Relaxed structures: Y3Sc2InN6

A uniaxial stress strained Y3Sc2InN6 along [100]. Positive strain is tensile. Indices refer to the conventional cell of the ordered crystal (P2/m). The atoms and the rest of the lattice relaxed, so that the only stress is the imposed one.

Y3Sc2InN6 (P2/m), -1.5% uniaxial strain along [100], relaxed in PBEsol (VASP):
{"group": "P2/m", "cell": {"a": 5.659, "b": 3.346, "c": 8.177, "beta": 90.76}, "sites": [["In", "1g", 0.5, 0, 0.5], ["N", "1b", 0, 0.5, 0], ["N", "1d", 0.5, 0, 0], ["N", "2m", 0.1688, 0, 0.6759], ["N", "2n", 0.3447, 0.5, 0.3299], ["Sc", "2n", 0.3323, 0.5, 0.8341], ["Y", "1f", 0, 0.5, 0.5], ["Y", "2m", 0.1724, 0, 0.1659]]}

Y3Sc2InN6 (P2/m), -0.75% uniaxial strain along [100], relaxed in PBEsol (VASP):
{"group": "P2/m", "cell": {"a": 5.702, "b": 3.339, "c": 8.164, "beta": 90.78}, "sites": [["In", "1g", 0.5, 0, 0.5], ["N", "1b", 0, 0.5, 0], ["N", "1d", 0.5, 0, 0], ["N", "2m", 0.1683, 0, 0.6762], ["N", "2n", 0.3449, 0.5, 0.3302], ["Sc", "2n", 0.3325, 0.5, 0.8336], ["Y", "1f", 0, 0.5, 0.5], ["Y", "2m", 0.1726, 0, 0.1656]]}

Y3Sc2InN6 (P2/m), +0.75% uniaxial strain along [100], relaxed in PBEsol (VASP):
{"group": "P2/m", "cell": {"a": 5.788, "b": 3.328, "c": 8.139, "beta": 90.88}, "sites": [["In", "1g", 0.5, 0, 0.5], ["N", "1b", 0, 0.5, 0], ["N", "1d", 0.5, 0, 0], ["N", "2m", 0.1674, 0, 0.6768], ["N", "2n", 0.3455, 0.5, 0.3307], ["Sc", "2n", 0.3332, 0.5, 0.8326], ["Y", "1f", 0, 0.5, 0.5], ["Y", "2m", 0.1729, 0, 0.1649]]}

Y3Sc2InN6 (P2/m), +1.5% uniaxial strain along [100], relaxed in PBEsol (VASP):
{"group": "P2/m", "cell": {"a": 5.832, "b": 3.322, "c": 8.127, "beta": 90.97}, "sites": [["In", "1g", 0.5, 0, 0.5], ["N", "1b", 0, 0.5, 0], ["N", "1d", 0.5, 0, 0], ["N", "2m", 0.167, 0, 0.677], ["N", "2n", 0.3458, 0.5, 0.3309], ["Sc", "2n", 0.3335, 0.5, 0.8321], ["Y", "1f", 0, 0.5, 0.5], ["Y", "2m", 0.1731, 0, 0.1645]]}

Y3Sc2InN6 (P2/m), +1.5% uniaxial strain along [100], other dimensions held, relaxed in PBEsol (VASP):
{"group": "P2/m", "cell": {"a": 5.832, "b": 3.333, "c": 8.151, "beta": 90.83}, "sites": [["In", "1g", 0.5, 0, 0.5], ["N", "1b", 0, 0.5, 0], ["N", "1d", 0.5, 0, 0], ["N", "2m", 0.1671, 0, 0.6768], ["N", "2n", 0.3456, 0.5, 0.3307], ["Sc", "2n", 0.3335, 0.5, 0.832], ["Y", "1f", 0, 0.5, 0.5], ["Y", "2m", 0.173, 0, 0.1644]]}
